Computed properties of In4AlNAs4 (Cm)

In4AlNAs4 was built from In4AlPAs4 (Cm; itself made from InAs by substitution) by replacing P by N.

VASP relaxed the cell in r2SCAN, with PBE PAW potentials (N, Al, As, In_d), a 520 eV cutoff, Gaussian smearing of 0.02 eV. A copy was also relaxed with PBEsol (VASP) and the machine-learned potential SevenNet-l3i5.

Computing times, on virtual CPUs of a shared Intel Xeon server
Method | k-points | One run
r2SCAN (VASP) | 7×7×7 | 4.4 min on 8 CPUs
PBEsol (VASP) | 7×7×7 | 3.2 min on 4 CPUs
SevenNet-l3i5 | n/a | under 1 s on 1 CPU
One run is the wall time to compute the 10-atom cell from scratch, at fixed geometry with those k-points, plus any analysis of its bands, orbitals and charges, which differs between methods.

A machine-learned potential finds that this structure, once disturbed, distorts and gains at least 38 meV per atom.

The crystal is monoclinic (Cm). Its primitive cell in extended XYZ format, in Å:
10
Lattice="0 0 -4.0293 -4.7449 -4.9175 2.0147 -7.352 4.82 2.0147" pbc="T T T"
Al -9.707 1.229 0
N -8.96 0.972 2.015
As -11.8 -0.071 0
As -3.069 -1.24 -2.015
As -6.879 -1.845 0
As -5.485 1.84 0
In -1.222 0.619 -2.015
In -4.58 -0.609 0
In -8.387 -1.173 2.015
In -7.095 2.175 2.015

Al has 2 As at 2.46 and 2 N at 2.16 Å.

Property | Method and value
Formation energy (eV/atom) | r2SCAN gives −0.304, PBEsol gives −0.147, SevenNet-l3i5 gives −0.155
Volume per atom (Å³) | r2SCAN gives 23.78, PBEsol gives 23.54, SevenNet-l3i5 gives 24.42

It has no band gap in r2SCAN. The tight-binding model GFN1-xTB has no result, as it failed a test of convergence.

At 0 K, SevenNet-l3i5 finds it unstable against strain.